Relaxed structures from a DFT study of interstitial N in MgAl2O4 (Fd-3m)

They can include metastable forms and reference structures, such as a clean host or a free molecule. Learned potentials proposed many of the starting structures, and made any amorphous part.

A periodic cell (Al52Mg26NO104, charge +2, atomic moments summing to 0.8 μB), relaxed in r2SCAN:
183
Lattice="12.1271 4.0424 0 4.0424 0 12.1271 0 -12.1271 4.0424" pbc="T T T"
Mg 9.092 1.008 1.024
O 1.92 -2.124 1.906
O 9.998 -2.066 1.939
O 4.144 0.115 1.912
O 12.25 0.118 1.905
Al 2.031 -4.043 2.015
Al 8.064 -1.989 2.028
Al 6.054 0.006 2.03
Al 12.139 2.019 2.024
O 3.938 -4.157 2.127
O 6.166 -1.908 2.135
O 7.961 -0.096 2.141
O 10.22 2.126 2.132
Mg 7.095 -5.052 3.031
Mg 3.045 -1.024 3.034
Mg 11.138 -0.966 3.048
O 6.185 -8.186 3.941
O 3.934 -5.973 3.926
O 2.134 -4.168 3.923
O 10.201 -4.228 3.884
O 7.973 -1.915 3.933
O 6.165 -0.113 3.944
O 12.021 2.119 3.935
Al 2.028 -6.069 4.034
O 11.983 -5.977 3.966
Al 4.051 -4.059 4.036
Al 6.064 -2.028 4.044
Al 8.074 -0.002 4.046
Al 10.111 2.006 4.041
Al 6.073 -10.101 4.058
Al 8.094 -8.086 4.054
O 1.899 -7.996 4.147
Al 12.134 -4.019 4.062
O 12.225 -2.143 4.144
O 4.155 -10.209 4.156
O 10.023 -7.935 4.16
O 8.243 -6.164 4.157
O 5.966 -3.943 4.152
O 4.159 -2.146 4.151
O 1.914 0.087 4.151
O 9.984 0.108 4.154
O 8.191 1.912 4.153
Al 10.108 -6.067 4.256
Mg 9.086 -3.045 5.042
Mg 13.143 0.99 5.04
Mg 1.026 -11.144 5.099
Mg 5.055 -7.075 5.059
Mg 5.053 1.007 5.07
O 1.903 -6.19 5.946
O 4.162 -3.961 5.944
O 12.221 -3.944 5.948
O 9.999 1.893 5.939
O 5.951 -10.211 5.96
O 8.208 -7.976 5.958
Al 4.051 -2.064 6.046
O 5.955 -2.143 5.958
Al 2.031 -0.043 6.042
O 8.187 0.113 5.958
Al 8.117 2.02 6.037
Al 4.048 -10.105 6.071
Al 2.022 -8.088 6.074
Al 10.106 -8.113 6.107
O 9.999 -6.178 6.05
Al 8.067 -6.076 6.104
Al 6.071 -4.056 6.062
Al 12.121 -2.019 6.061
Al 10.102 -0.015 6.055
O 2.13 -9.993 6.182
O 3.928 -8.194 6.177
O 12.01 -8.2 6.19
O 6.182 -5.969 6.179
O 7.986 -4.17 6.175
O 2.152 -1.955 6.155
O 10.209 -1.926 6.157
O 3.941 -0.125 6.206
O 12.014 -0.117 6.163
Mg 7.076 -9.097 7.074
Mg 3.039 -5.076 7.063
Mg 11.134 -5.035 7.13
Mg 7.062 -1.008 7.069
O 3.936 -9.998 7.985
O 2.131 -8.199 8
O 10.219 -8.214 8
O 7.972 -5.959 7.993
O 6.184 -4.167 7.971
O 3.959 -1.982 7.976
O 12.003 -1.916 7.958
O 10.217 -0.121 7.961
O 14.268 3.797 7.965
Al 2.024 -10.124 8.079
Al 4.055 -8.084 8.076
Al 12.129 -8.103 8.099
Al 6.069 -6.071 8.097
Al 8.084 -4.042 8.09
Al 10.094 -2.022 8.075
Al 4.039 -0.149 8.094
Al 12.117 -0.014 8.078
Al 14.146 1.941 8.065
O 5.963 -7.985 8.207
O 4.163 -6.176 8.2
O 12.238 -6.194 8.201
O 9.99 -3.921 8.204
O 8.182 -2.123 8.192
O 14.032 0.075 8.188
O 5.904 0.182 8.179
O 12.233 1.903 8.197
Mg 9.1 -7.074 9.101
Mg 5.081 -3.076 9.109
Mg 13.125 -2.995 9.076
Mg 9.155 0.989 9.118
O 4.18 -7.963 9.996
O 12.246 -7.986 10.028
O 5.964 -6.179 10.015
O 14.033 -6.206 9.97
O 8.191 -3.921 9.998
O 9.995 -2.117 9.99
O 4.168 0.133 10.002
O 12.236 0.097 9.993
O 14.044 1.896 9.988
Al 6.076 -8.085 10.112
Al 12.113 -6.061 10.092
Al 4.058 -6.046 10.11
Al 10.103 -4.025 10.106
Al 8.091 -2.019 10.103
Al 6.084 -0.027 10.112
Al 14.152 -0.004 10.103
Al 12.132 1.996 10.121
O 7.985 -8.202 10.227
O 10.213 -5.935 10.208
O 3.935 -4.154 10.221
O 12.041 -4.138 10.216
O 6.171 -1.9 10.2
O 14.264 -1.912 10.219
O 7.968 -0.095 10.199
O 10.228 2.135 10.233
O 6.178 -10.01 10.264
Mg 2.835 -8.892 10.925
Mg 11.098 -9.135 11.096
Mg 7.085 -5.046 11.12
Mg 11.105 -1.002 11.122
Mg 15.152 3.025 11.12
O 8.078 -9.997 12.017
O 6.187 -8.24 12.041
O 3.935 -5.942 12.025
O 11.988 -5.916 12.005
O 10.212 -4.123 12.015
O 7.97 -1.892 12.008
O 6.169 -0.086 12.003
O 14.263 -0.085 12.014
O 12.033 2.136 12.028
Al 6.284 -10.108 12.129
Al 8.137 -8.063 12.12
Al 10.102 -6.034 12.124
Al 4.055 -4.032 12.127
Al 12.108 -3.999 12.13
Al 6.068 -2.017 12.129
Al 14.139 -1.948 12.128
Al 8.09 0.012 12.131
O 10.045 -7.959 12.238
O 8.205 -6.174 12.233
O 5.963 -3.923 12.23
O 14.035 -3.806 12.248
O 4.161 -2.119 12.235
O 9.992 0.12 12.239
O 12.225 -2.094 12.257
O 3.829 -10.209 12.352
N 14.592 -6.072 12.599
Mg 12.926 -7.296 12.913
Mg 5.061 -7.074 13.128
Mg 9.082 -3.014 13.138
O 5.986 -10.192 14
O 8.215 -7.975 14.023
O 10.01 -6.169 14.038
O 14.371 -5.965 13.957
O 12.272 -3.923 14.042
Al 8.095 -6.059 14.149
Al 14.158 -3.896 14.148
Al 10.112 -8.082 14.163
Al 4.204 -10.107 14.31
O 3.94 -8.22 14.273
O 12.024 -8.21 14.285
O 6.18 -5.964 14.25
Mg 7.118 -9.068 15.171

A periodic cell (Al24Mg12NO48, charge -3), relaxed in r2SCAN:
85
Lattice="-8.0847 -4.0424 4.0424 -4.0424 4.0424 8.0847 -4.0424 8.0847 -4.0424" pbc="T T T"
Al -4.025 6.057 -1.99
Al -6.044 8.114 -1.996
O -5.938 6.177 -1.874
O -4.118 6.191 -0.081
O -5.926 7.962 -0.052
O -9.988 3.927 -0.034
Al -6.034 6.063 0.029
Al -2.047 2.065 0.055
Al -8.047 4.056 0.054
O -6.145 4.186 0.127
O -7.956 5.978 0.146
N -3.822 2.209 0.353
Mg -11.127 5.061 1.049
Mg -7.036 9.12 1.024
Mg -7.134 1.132 1.33
O -10.214 1.915 1.937
O -7.947 4.201 1.945
O -6.141 6.011 1.947
O -8.273 -0.284 2.014
Al -8.067 6.09 2.05
O -3.845 0.159 2.079
O -1.978 1.91 2.062
Al -3.912 2.171 2.13
O -5.769 2.269 2.138
O -12.243 3.915 2.135
Al -5.983 4.102 2.058
O -10.018 6.246 2.113
O -8.174 8.013 2.139
O -4.079 4.108 2.3
Mg -5.023 -1.014 3.015
Mg -9.019 3.029 3.134
Mg -4.955 7.104 3.082
O -7.723 1.63 3.358
O -9.899 -0.022 3.914
Al -8.03 -0.026 3.914
O -8.236 6.217 3.933
O -10.031 8.085 3.857
O -8.202 -1.914 3.963
Al -6.07 2.073 3.977
O -4.113 2.198 4.021
O -5.933 3.993 3.984
Al -12.153 4.1 4.04
O -10.332 4.287 3.996
Al -10.182 6.169 4.007
Al -8.087 8.106 4.05
Al -4.043 4.094 4.131
O -12.113 6.018 4.14
O -6.18 8.205 4.142
O -6.086 0.071 4.175
O -7.978 10.013 4.163
O -8.373 3.224 4.966
Mg -11.096 0.975 5.056
Mg -7.259 4.923 5.137
Mg -11.12 9.12 5.1
Al -9.949 4.009 5.824
O -10.348 6.228 5.818
O -7.999 0.2 5.86
O -6.216 1.95 5.901
O -7.989 8.2 5.944
Al -6.037 0.053 6.01
O -3.94 4.116 6.034
O -11.933 4.197 5.961
Al -12.115 6.104 6.089
Al -6.082 8.029 6.068
Al -14.15 8.094 6.139
Al -8.124 2.004 6.186
O -6.005 6.105 6.192
O -14.017 6.18 6.231
O -12.269 8.039 6.238
O -10.087 2.17 6.333
O -8.547 4.79 6.602
Mg -9.08 -0.868 7.099
Mg -5.124 3.03 7.12
Mg -9.045 6.903 7.071
O -8.182 2.19 7.997
O -12.209 6.191 8.032
Al -14.125 6.07 8.143
Al -10.128 2.128 8.224
O -10.192 0.157 8.294
O -12.022 1.904 8.286
O -6.176 4.17 8.259
Al -8.229 4.395 8.295
O -10.025 3.926 8.446
O -10.245 1.858 10.132
Al -12.194 1.958 10.143

A periodic cell (Al24Mg12NO48, charge +1, atomic moments summing to 1.6 μB), relaxed in r2SCAN:
85
Lattice="-8.0847 -4.0424 4.0424 -4.0424 4.0424 8.0847 -4.0424 8.0847 -4.0424" pbc="T T T"
Al -4.099 6.058 -2.032
O -5.99 6.16 -1.913
O -10.021 3.927 -0.09
O -4.209 6.196 -0.128
O -5.999 7.976 -0.108
Al -2.071 2.014 0.012
Al -8.119 4.054 -0.031
Al -6.091 6.064 0.003
O -3.991 1.895 0.15
O -6.208 4.15 0.118
O -8.001 5.972 0.103
Mg -7.117 1.004 1.003
Mg -11.158 5.045 1.016
Mg -7.102 9.098 1.018
O -3.199 4.349 1.709
O -3.987 0.038 1.925
O -2.208 1.876 1.934
O -8.022 4.208 1.868
O -6.208 5.952 1.92
Al -2.054 -0.022 2.025
O -10.249 1.899 1.994
Al -4.123 1.851 2.045
Al -6.208 4.057 2.02
Al -8.127 6.108 2.001
O -8.199 -0.133 2.107
O -12.28 3.933 2.125
O -10.036 6.179 2.124
O -8.24 7.994 2.128
O -6.022 2.141 2.15
N -4.239 3.895 2.159
Mg -9.07 3.126 2.942
Mg -5.124 -1.042 3.048
Mg -5.058 7.061 3.024
O -9.978 -0.143 3.846
O -8.231 -1.928 3.946
O -4.216 2.126 3.937
O -6.019 3.919 3.937
O -8.239 6.169 3.915
O -10.032 7.984 3.928
Al -8.108 -0.036 4.03
Al -12.19 4.067 4.037
Al -10.147 6.072 4.035
Al -8.122 8.082 4.042
O -6.226 0.127 4.148
Al -6.143 2.02 4.052
O -12.049 5.96 4.139
O -6.193 8.195 4.147
O -8.109 1.916 4.151
Al -4.119 4.015 4.215
O -10.255 4.084 4.155
O -7.989 9.993 4.166
Mg -10.562 1.588 4.471
Mg -7.124 5.072 5.057
Mg -11.155 9.085 5.06
O -8.022 0.12 5.948
O -6.226 1.924 5.943
O -10.24 5.965 5.943
O -7.999 8.181 5.941
O -3.98 4.129 6.031
O -12.046 4.17 5.955
Al -6.08 8.039 6.026
Al -6.116 0.005 6.07
Al -8.111 2.039 6.098
Al -10.126 4.084 6.101
Al -12.164 6.064 6.063
Al -14.179 8.074 6.086
O -9.984 2.219 6.2
O -8.208 3.96 6.195
O -5.981 6.143 6.172
O -14.072 6.171 6.184
O -12.273 7.969 6.173
Mg -9.167 -0.999 7.057
Mg -5.115 3.005 7.12
Mg -9.111 7.082 7.088
O -8.233 2.115 7.989
O -10.029 3.933 8.001
O -12.271 6.185 7.989
Al -10.154 2.008 8.088
Al -8.122 4.02 8.089
Al -14.174 6.059 8.091
O -10.29 0.082 8.229
O -12.072 1.866 8.212
O -6.224 4.143 8.213
O -10.263 1.885 10.004
Al -12.161 2.014 10.13

A periodic cell (Al24Mg12NO48, charge +3), relaxed in r2SCAN:
85
Lattice="-8.0847 -4.0424 4.0424 -4.0424 4.0424 8.0847 -4.0424 8.0847 -4.0424" pbc="T T T"
Al -2.054 4.083 -1.983
Al -4.037 6.072 -2.004
Al -6.015 8.103 -2.032
O -5.944 6.2 -1.921
O -10.013 3.95 -0.125
Al -6.101 6.112 -0.064
O -4.176 6.194 -0.08
O -5.942 8.013 -0.113
Al -1.971 2.05 -0.021
Al -8.115 4.116 -0.021
O -3.897 1.962 0.142
O -6.203 4.166 0.11
O -8.019 5.991 0.066
Mg -11.111 5.079 1.019
Mg -7.083 9.125 0.993
N -7.515 1.865 1.822
O -6.331 1.88 1.809
O -6.26 6.009 1.821
O -3.906 0.185 1.924
O -10.233 1.933 1.934
O -2.018 1.955 1.907
O -7.981 4.185 1.897
Al -3.808 2.047 2.006
Al -6.084 4.247 1.971
Al -8.144 6.121 1.984
O -8.153 -0.002 2.119
O -12.215 3.935 2.13
O -4.236 3.897 2.077
O -10.002 6.197 2.142
O -8.189 8.012 2.142
Al -10.102 8.096 2.075
Mg -5.22 7.029 2.895
Mg -5.086 -0.951 2.984
Mg -9.109 3.057 3.055
O -4.222 2.134 3.842
O -5.989 3.894 3.83
O -8.142 -1.864 3.894
O -9.951 -0.081 3.937
O -8.158 6.192 3.912
Al -12.119 4.049 4.029
Al -4.052 4.065 4.005
O -9.991 7.967 3.959
Al -8.056 0.033 4.092
Al -10.083 6.068 4.058
Al -8.095 8.094 4.058
O -6.151 0.185 4.166
O -7.923 1.959 4.189
O -10.228 4.155 4.185
O -12.008 5.937 4.163
O -6.037 8.233 4.177
O -7.96 9.981 4.163
Al -6.037 2.049 4.283
Mg -11.105 1.026 5.041
Mg -7.059 5.072 5.056
Mg -11.096 9.104 5.067
O -3.967 4.139 5.894
O -7.945 0.146 5.972
O -10.206 5.966 5.96
Al -12.106 6.101 5.999
O -7.962 8.191 5.955
O -6.15 1.941 6.061
Al -8.078 2.044 6.122
Al -10.044 4.057 6.056
O -12 4.186 6.124
O -9.975 2.135 6.176
O -8.157 3.952 6.19
O -14.013 6.178 6.19
O -5.899 6.219 6.154
O -12.235 7.966 6.175
Mg -9.027 -0.975 7.101
Mg -5.021 3.065 7.147
Mg -9.1 7.081 7.091
O -8.177 2.144 8.005
O -9.96 3.929 7.975
Al -10.051 2.014 8.075
Al -8.073 4.078 8.103
Al -14.196 6.114 8.108
O -12.232 6.195 8.065
O -10.256 0.113 8.156
O -12.043 2.037 8.166
O -6.15 4.205 8.203
Mg -11.8 4.276 8.282
O -10.231 1.903 9.97
Al -10.109 0.001 10.092
Al -12.109 1.968 10.118

A periodic cell (Al24Mg12NO48, charge +3), relaxed in r2SCAN:
85
Lattice="-8.0847 -4.0424 4.0424 -4.0424 4.0424 8.0847 -4.0424 8.0847 -4.0424" pbc="T T T"
Al -4.052 6.049 -1.965
Al -6.086 8.041 -2.03
O -5.969 6.145 -1.916
O -10.019 3.905 -0.111
O -4.177 6.172 -0.097
O -5.965 7.932 -0.13
Al -2.028 2.022 0.006
Al -8.096 4.003 -0.023
Al -6.099 6.055 -0.001
O -3.924 1.899 0.087
O -6.202 4.155 0.107
O -8.02 5.936 0.162
Mg -6.606 9.559 0.541
Mg -7.099 0.964 0.959
Mg -11.106 5.018 1.019
O -3.953 0.088 1.887
O -10.227 1.877 1.921
Al -4.06 1.995 1.944
O -7.984 4.034 1.912
O -6.222 5.929 1.924
O -8.296 8.296 1.916
N -8.454 9.566 1.912
Al -10.1 -0.014 2.048
O -2.156 1.893 1.977
O -5.969 2.099 2.044
Al -6.061 4.016 1.982
Al -8.08 5.829 2.026
Al -10.265 7.906 2.004
O -8.194 -0.104 2.143
O -12.25 3.907 2.106
O -4.183 3.903 2.122
O -9.954 6.137 2.118
Mg -5.046 -1.022 3.034
Mg -5.085 7.089 2.995
Mg -9.122 2.973 3.055
Al -6.101 2.008 3.853
O -4.214 2.126 3.87
O -5.989 3.886 3.921
O -8.175 6.22 3.857
O -9.965 7.959 3.869
O -8.19 -1.919 3.963
O -9.976 -0.107 3.968
Al -8.098 -0.014 4.011
Al -12.131 4.017 4.028
Al -4.09 4.079 4.024
O -10.221 4.158 4.132
O -12.073 5.962 4.115
Al -10.121 6.034 4.05
O -6.19 0.115 4.174
O -7.92 1.926 4.218
O -6.218 8.164 4.161
O -7.988 9.932 4.198
Al -8.087 8.043 4.25
Mg -11.185 0.976 5.031
Mg -7.066 5.057 5.046
Mg -11.12 9.091 5.026
O -12.033 4.173 5.93
O -3.931 4.186 5.93
O -10.215 5.965 5.918
O -7.971 0.191 5.954
O -5.725 1.771 6.024
Al -8.311 2.044 6.038
O -7.984 8.165 6.049
O -8.202 3.901 6.135
Al -10.153 4.055 6.058
Al -12.123 6.076 6.066
O -10.102 2.125 6.154
O -14.002 6.187 6.195
O -5.951 6.172 6.187
O -12.233 7.989 6.165
Mg -9.082 -0.943 6.999
Mg -9.142 7.046 7.117
Mg -4.855 3.243 7.285
O -8.199 2.099 7.901
O -9.994 3.918 7.94
O -12.236 6.154 7.961
Al -10.149 2.019 8.087
Al -8.097 4.025 8.064
Al -14.135 6.03 8.089
O -10.252 0.048 8.184
O -12.044 1.923 8.178
O -6.202 4.163 8.207
O -10.213 1.917 9.975
Al -10.094 0.02 10.115
Al -12.13 2.031 10.094

A periodic cell (Al52Mg26NO104, atomic moments summing to 0.8 μB), relaxed in r2SCAN:
183
Lattice="12.1271 4.0424 0 4.0424 0 12.1271 0 -12.1271 4.0424" pbc="T T T"
Mg 9.092 1.019 1.012
O 1.904 -2.133 1.915
O 9.997 -2.122 1.915
O 4.158 0.133 1.921
O 12.231 0.113 1.914
Al 2.017 -4.047 2.017
Al 8.092 -2.011 2.014
Al 6.069 0.016 2.023
Al 12.122 2.025 2.023
O 3.932 -4.161 2.109
O 6.184 -1.9 2.112
O 7.977 -0.099 2.133
O 10.215 2.133 2.135
Mg 7.101 -5.065 3.02
Mg 3.024 -0.994 3.007
Mg 11.109 -1.004 3.04
O 6.184 -8.182 3.933
O 3.934 -5.963 3.915
O 2.132 -4.149 3.922
O 10.214 -4.146 3.937
O 7.978 -1.908 3.917
O 6.168 -0.108 3.925
O 12.015 2.129 3.938
Al 8.099 -8.082 4.04
Al 10.117 -6.061 4.043
O 12.021 -5.928 3.951
Al 4.055 -4.062 3.997
Al 6.078 -2.028 4.001
Al 10.1 2.02 4.045
Al 6.063 -10.089 4.053
O 10.015 -7.978 4.146
O 8.213 -6.177 4.15
Al 2.022 -6.05 4.053
Al 12.124 -4.022 4.059
O 5.969 -3.941 4.108
O 4.152 -2.138 4.082
Al 8.073 0.001 4.052
O 4.158 -10.194 4.168
O 1.91 -7.952 4.175
O 12.235 -2.115 4.166
O 1.917 0.112 4.153
O 9.981 0.111 4.161
O 8.188 1.914 4.159
Mg 5.052 -7.069 5.048
Mg 9.087 -3.025 5.046
Mg 13.121 0.99 5.048
Mg 1.012 -11.098 5.063
Mg 5.072 1.028 5.051
O 8.21 -7.976 5.949
O 4.164 -3.956 5.868
O 5.951 -2.148 5.883
Al 4.039 -2.045 5.93
O 5.957 -10.198 5.964
O 10.01 -6.176 5.954
O 1.914 -6.146 5.973
Al 6.075 -4.058 6.026
O 12.238 -3.917 5.968
O 8.156 0.101 5.97
O 9.979 1.905 5.954
Al 4.045 -10.088 6.075
Al 2.023 -8.062 6.082
Al 10.118 -8.085 6.063
Al 8.098 -6.067 6.057
Al 12.118 -2.009 6.077
O 3.941 -0.127 6.148
Al 2.037 -0.011 6.058
Al 10.071 -0.009 6.071
O 2.132 -9.981 6.186
O 3.933 -8.178 6.18
O 12.027 -8.192 6.181
O 6.188 -5.964 6.153
O 7.983 -4.158 6.158
O 2.139 -1.921 6.153
O 10.197 -1.915 6.175
O 11.984 -0.106 6.182
Mg 7.084 -9.083 7.076
Mg 11.122 -5.051 7.081
Mg 3.048 -4.987 7.095
Mg 6.98 -1.036 7.121
O 6.201 -4.192 7.942
O 3.936 -9.981 7.986
O 2.13 -8.186 7.992
O 10.224 -8.195 7.982
O 7.991 -5.967 7.962
O 3.685 -2.605 7.992
O 11.97 -1.928 7.984
O 10.176 -0.117 7.985
O 14.334 3.86 7.988
Al 2.028 -10.1 8.092
Al 4.042 -8.066 8.086
Al 12.134 -8.087 8.091
Al 6.075 -6.071 8.067
Al 8.09 -4.055 8.075
Al 10.073 -2.03 8.084
N 4.674 -1.63 8.106
Al 12.06 -0.026 8.105
Al 4.098 0.152 8.079
Al 14.026 1.968 8.071
O 5.955 -7.964 8.19
O 4.156 -6.154 8.194
O 12.244 -6.173 8.207
O 9.986 -3.942 8.2
O 8.172 -2.14 8.207
O 13.91 0.037 8.205
O 6.057 0.274 8.225
O 12.18 1.91 8.195
Mg 9.108 -7.066 9.093
Mg 13.126 -3.017 9.093
Mg 9.08 1.029 9.1
Mg 5.227 -3.182 9.233
O 4.16 -7.954 9.993
O 12.254 -7.983 10.011
O 14.055 -6.185 10.013
O 5.957 -6.148 9.99
O 8.186 -3.937 10.001
O 9.988 -2.141 10.004
O 12.192 0.115 10.021
O 4.179 0.172 10.017
O 14.013 1.899 9.986
Al 8.074 -10.101 10.111
Al 6.074 -8.059 10.1
Al 4.037 -6.058 10.113
Al 12.139 -6.065 10.114
Al 10.107 -4.048 10.11
Al 8.093 -2.012 10.132
Al 6.086 0.045 10.123
Al 14.116 -0.012 10.11
Al 12.105 2.018 10.122
O 6.172 -9.96 10.223
O 7.983 -8.174 10.21
O 10.23 -5.957 10.223
O 3.919 -4.168 10.248
O 12.026 -4.155 10.219
O 14.249 -1.915 10.225
O 7.991 -0.093 10.241
O 10.206 2.145 10.225
O 6.212 -1.893 10.286
Mg 3.027 -9.057 11.104
Mg 11.09 -9.09 11.103
Mg 7.085 -5.061 11.138
Mg 11.093 -1.015 11.137
Mg 15.172 3.033 11.085
O 8.003 -9.94 12.019
O 6.192 -8.147 12.015
O 3.925 -5.959 12.028
O 12.041 -5.958 12.023
O 10.229 -4.156 12.019
O 6.185 -0.085 12.041
O 14.244 -0.108 12.021
O 12.015 2.141 12.024
Al 8.108 -8.056 12.121
Al 10.126 -6.06 12.135
Al 4.03 -4.043 12.137
Al 12.138 -4.04 12.13
Al 14.146 -2.016 12.134
O 7.998 -1.896 12.051
Al 8.092 0.017 12.144
O 4.16 -10.138 12.242
Al 6.101 -10.025 12.155
O 10.012 -7.96 12.239
O 8.214 -6.162 12.238
O 5.949 -3.928 12.237
O 14.042 -3.923 12.243
O 4.151 -2.126 12.238
O 12.237 -2.128 12.236
Al 6.076 -2.003 12.151
O 9.998 0.131 12.249
Mg 5.049 -7.065 13.146
Mg 13.177 -7.096 13.127
Mg 9.11 -3.037 13.142
O 8.206 -7.964 14.038
O 10.009 -6.17 14.039
O 12.244 -3.927 14.036
O 5.964 -10.146 14.075
Al 8.09 -6.067 14.142
Al 4.062 -10.063 14.176
Al 10.116 -8.076 14.151
Al 14.15 -4.033 14.154
O 3.931 -8.169 14.277
O 12.03 -8.194 14.253
O 6.174 -5.953 14.258
O 14.272 -5.946 14.257
Mg 7.092 -9.055 15.189

A periodic cell (Al52Mg26NO104, atomic moments summing to 0.7 μB), relaxed in r2SCAN:
183
Lattice="12.1271 4.0424 0 4.0424 0 12.1271 0 -12.1271 4.0424" pbc="T T T"
Mg 9.073 1.009 0.999
O 1.911 -2.123 1.916
O 9.985 -2.137 1.913
O 4.135 0.118 1.924
O 12.243 0.113 1.916
Al 2.035 -4.04 2.011
Al 8.075 -2.017 2.018
Al 6.049 0.011 2.028
Al 12.106 2.042 1.99
O 3.945 -4.153 2.128
O 6.164 -1.9 2.131
O 7.964 -0.104 2.13
O 10.182 2.149 2.085
Mg 7.075 -5.061 3.011
Mg 11.096 -1.016 3.005
Mg 3.014 -1.003 3.069
O 11.951 2.152 3.838
O 6.168 -8.19 3.92
O 3.943 -5.959 3.919
O 12.014 -5.943 3.917
O 2.145 -4.165 3.909
O 10.213 -4.146 3.92
O 7.978 -1.902 3.924
O 6.162 -0.107 3.941
Al 6.052 -10.097 4.044
Al 8.077 -8.077 4.031
Al 2.027 -6.062 4.025
Al 10.1 -6.058 4.027
Al 4.064 -4.053 4.044
Al 12.124 -4.031 4.026
Al 6.072 -2.02 4.033
Al 8.081 0.004 4.036
Al 10.085 2.04 4.007
O 1.909 -7.96 4.135
O 9.987 -7.961 4.135
O 8.192 -6.169 4.139
O 5.984 -3.925 4.132
O 12.232 -2.111 4.139
O 10.002 0.116 4.145
O 8.19 1.913 4.143
O 4.144 -10.207 4.152
O 4.154 -2.143 4.185
Mg 12.935 0.856 4.877
Mg 1.01 -11.091 5.048
Mg 5.064 -7.065 5.049
Mg 9.092 -3.028 5.04
Mg 5.017 0.999 5.058
O 8.189 -7.97 5.939
O 1.906 -6.153 5.939
O 9.994 -6.164 5.934
O 12.235 -3.917 5.933
O 8.199 0.119 5.944
O 10.005 1.915 5.937
N 13.577 2.425 5.861
O 5.945 -10.206 5.957
Al 2.027 -8.055 6.047
Al 10.095 -8.075 6.04
Al 6.118 -4.068 6.049
O 4.267 -4 5.952
O 6.006 -2.133 5.954
Al 4.037 -10.092 6.064
O 2.131 -9.955 6.149
O 12 -8.167 6.141
Al 8.097 -6.068 6.06
Al 4.162 -2.075 6.103
Al 12.113 -2.026 6.066
Al 10.099 0 6.069
O 3.938 -8.177 6.165
O 6.205 -5.967 6.168
O 8 -4.156 6.172
O 10.198 -1.917 6.175
O 3.871 -0.179 6.16
O 11.993 -0.143 6.197
O 2.357 -2.562 6.323
Mg 11.088 -5.014 7.045
Mg 7.072 -9.085 7.069
Mg 3.018 -5.006 7.057
Mg 7.094 -0.995 7.08
O 10.192 -8.173 7.944
O 3.92 -9.975 7.973
O 2.131 -8.157 7.957
O 7.987 -5.95 7.975
O 6.193 -4.152 7.973
O 3.978 -1.913 8.03
O 12.004 -1.92 7.983
O 10.209 -0.106 7.982
O 1.882 -11.924 8.143
Al 1.999 -10.048 8.051
Al 4.042 -8.061 8.074
Al 12.1 -8.036 8.056
Al 6.071 -6.057 8.08
Al 8.089 -4.039 8.09
Al 10.095 -2.014 8.088
Al 4.036 -0.012 8.087
Al 12.127 -0.018 8.113
O 5.953 -7.963 8.19
O 4.153 -6.15 8.19
O 12.221 -6.099 8.158
O 9.985 -3.916 8.2
O 8.189 -2.121 8.201
O 5.945 0.113 8.182
O 12.276 1.886 8.221
Al 14.195 1.959 8.213
O 14.04 0.042 8.307
Mg 9.103 -7.065 9.099
Mg 5.085 -3.06 9.129
Mg 13.139 -3.018 9.098
Mg 9.092 1.019 9.094
O 4.157 -7.96 9.986
O 12.135 -7.821 9.957
O 5.957 -6.17 9.993
O 14.03 -6.093 9.987
O 8.178 -3.913 10.003
O 9.98 -2.113 10.002
O 4.144 0.118 9.993
O 12.22 0.104 10.034
Al 8.088 -10.1 10.096
Al 6.065 -8.085 10.097
Al 14.103 -7.926 10.09
Al 4.046 -6.058 10.108
Al 12.087 -5.988 10.075
Al 10.083 -4.013 10.115
Al 8.076 -2.005 10.109
Al 6.056 0.01 10.103
O 14.045 1.895 10.061
Al 12.119 2.012 10.123
O 6.163 -10.003 10.202
O 7.975 -8.196 10.202
O 10.185 -5.903 10.212
O 3.936 -4.158 10.24
O 11.997 -4.111 10.219
O 6.172 -1.897 10.225
O 14.26 -1.931 10.248
O 7.964 -0.094 10.217
Al 14.138 -0.031 10.164
O 10.212 2.129 10.215
Mg 3.041 -9.056 11.121
Mg 11.198 -9.114 11.071
Mg 7.079 -5.056 11.119
Mg 11.094 -1.012 11.137
Mg 15.171 3.045 11.136
O 7.971 -10.003 12.004
O 6.173 -8.2 12.005
O 14.251 -8.25 12.005
O 3.937 -5.961 12.03
O 12.014 -5.932 12.006
O 10.206 -4.141 12.024
O 7.973 -1.896 12.022
O 6.164 -0.096 12.016
O 14.26 -0.125 12.049
O 12.001 2.137 12.02
Al 6.058 -10.106 12.112
Al 8.096 -8.094 12.11
Al 10.109 -6.066 12.115
Al 4.051 -4.051 12.138
Al 12.114 -4.03 12.131
Al 6.068 -2.009 12.135
Al 14.149 -2.032 12.142
Al 8.074 0.012 12.135
O 4.136 -10.226 12.215
O 10.017 -7.991 12.209
O 8.2 -6.183 12.228
O 5.963 -3.925 12.238
O 14.028 -3.93 12.241
O 4.159 -2.134 12.234
O 12.23 -2.123 12.244
O 9.981 0.119 12.247
Mg 5.065 -7.079 13.133
Mg 13.132 -7.081 13.116
Mg 9.09 -3.02 13.14
O 5.946 -10.207 14.024
O 8.201 -7.983 14.018
O 9.999 -6.184 14.022
O 12.23 -3.928 14.037
Al 4.035 -10.102 14.136
Al 10.112 -8.092 14.128
Al 8.092 -6.069 14.137
Al 14.138 -4.045 14.142
O 3.927 -8.191 14.243
O 12.021 -8.201 14.248
O 6.184 -5.957 14.242
O 14.251 -5.953 14.24
Mg 7.073 -9.09 15.147
